Crystal record: TaW7 (P4/mmm)

The starting structure is a calculated one from the Open Quantum Materials Database.

We optimised the atoms and lattice with plane-wave r2SCAN in our DFT code, keeping the symmetry. For comparison we relaxed it with PBEsol (our DFT code) and the machine-learned potential PET-OMAD-S.

Computing times, on virtual CPUs of a shared AMD EPYC server
Method | k-points | One run
r2SCAN (our DFT code) | 8×8×6 | 50 s on 1 CPU
PBEsol (our DFT code) | 8×8×6 | 31 s on 1 CPU
SCAN+rVV10 (VASP) | 8×8×6 | not given
MS2 (GPAW) | 8×8×6 | not given
HSE06 (our DFT code) | 7×7×5 | 47 s on 6 CPUs
PET-OMAD-S | n/a | under 1 s on 1 CPU
One run is the wall time to compute the 8-atom cell from scratch, at fixed geometry with those k-points, plus any analysis of its bands, orbitals and charges, which differs between methods.

The resistivity is only the part that phonons cause in a perfect, ordered crystal, by the Boltzmann equation with harmonic phonons and no thermal expansion. In tests, half of 74 compounds measured 1.1 to 2 times r2SCAN's value, or 1.2 to 2.1 times PBEsol's, in part from their defects. A quarter measured more, carbides often several times as much, and a few about a third less than was computed. Spin-orbit coupling is left out, and can matter with Ta or W: in tests with Ta, W, Re, Ir and Pt, leaving it out put the resistivity 4 to 36% low. The mean over directions is the inverse of the mean conductivity, and is near a polycrystal's value.

Tetragonal, P4/mmm (No. 123), with a = 4.496 Å, c = 6.375 Å
Ta 1a (0, 0, 0)
W 1b (0, 0, 1/2), 1c (1/2, 1/2, 0), 1d (1/2, 1/2, 1/2), 4i (0, 1/2, 0.252)

Formation energy (eV/atom): r2SCAN gives −0.056, PBEsol gives −0.056, PET-OMAD-S gives −0.037
Volume per atom (Å³): r2SCAN gives 16.11, PBEsol gives 15.88, PET-OMAD-S gives 15.90
Resistivity from phonons at 300 K (mean over directions), in μΩ cm: r2SCAN gives 5.28, PBEsol gives 5.10
Bulk modulus (GPa): PBEsol gives 309, PET-OMAD-S gives 279

It has no band gap in r2SCAN, and the states at the Fermi level are mainly W d. It has none in HSE06 either.

At 0 K, r2SCAN finds no imaginary vibration in a supercell of 144 atoms.